Computed properties of Ca2BrCl7 (P1)

This crystal was built from SrCl4 (P-1) by replacing Sr by Ca, then replacing 12.5% of the Cl by Br in an ordered pattern.

Method
Our DFT code relaxed the cell in r2SCAN, with our DFT code's soft PAW datasets, plane waves to 500 eV, Gaussian smearing of 0.02 eV. That geometry also served for the hybrid HSE06 (Quantum ESPRESSO). A copy was also relaxed with PBEsol (our DFT code).

Computing times, on virtual CPUs of a shared AMD EPYC server
Method | k-points | One run
r2SCAN (our DFT code) | 6×4×4 | 2.3 min on 1 CPU
PBEsol (our DFT code) | 6×4×4 | 80 s on 1 CPU
r2SCAN+D4 (our DFT code) | 6×4×4 | 68 s on 1 CPU
TASK (GPAW) | 6×4×4 | not given
PBE0 (Quantum ESPRESSO) | 3×2×2 | not given
HSE06 (Quantum ESPRESSO) | 3×2×2 | not given
One run is the wall time to compute the 10-atom cell from scratch, at fixed geometry with those k-points, plus any analysis of its bands, orbitals and charges, which differs between methods.

The HSE06 k-mesh misses a band edge, which was reached by a step of 0.11 eV along the r2SCAN bands. The formation energy's elemental references include the Br2 molecule.

Properties
Property | Method and value
Band gap (eV) | r2SCAN gives 2.64, HSE06 gives 3.52, PBEsol gives 2.34
Formation energy (eV/atom) | r2SCAN gives −1.614, PBEsol gives −1.479
Volume per atom (Å³) | r2SCAN gives 27.35, PBEsol gives 26.56
Mean static permittivity | r2SCAN gives 11.3, PBEsol gives 11.5

In r2SCAN the gap is nearly direct; the valence edge is mainly Cl p and Br p; the conduction edge is mainly Cl p.

Stability
At 0 K, r2SCAN finds no imaginary vibration at the zone centre. Its r2SCAN energy of mixing from CaCl4 and CaBr4 in the P-1 structure is +14 meV/atom.

Structure
The crystal is triclinic (P1). Its primitive cell in fractional coordinates:
a, b, c = 5.269, 7.626, 7.745 Å; α, β, γ = 106.25°, 95.7°, 110.26°
Br 0.2146 0.0076 0.8168
Cl 0.8055 0.9988 0.1639
Cl 0.2305 0.5361 0.8658
Cl 0.7334 0.457 0.1309
Cl 0.2973 0.1712 0.4027
Cl 0.7406 0.8291 0.6039
Cl 0.3135 0.6754 0.4239
Cl 0.6918 0.3166 0.5758
Ca 0.1708 0.3325 0.1177
Ca 0.802 0.6757 0.8986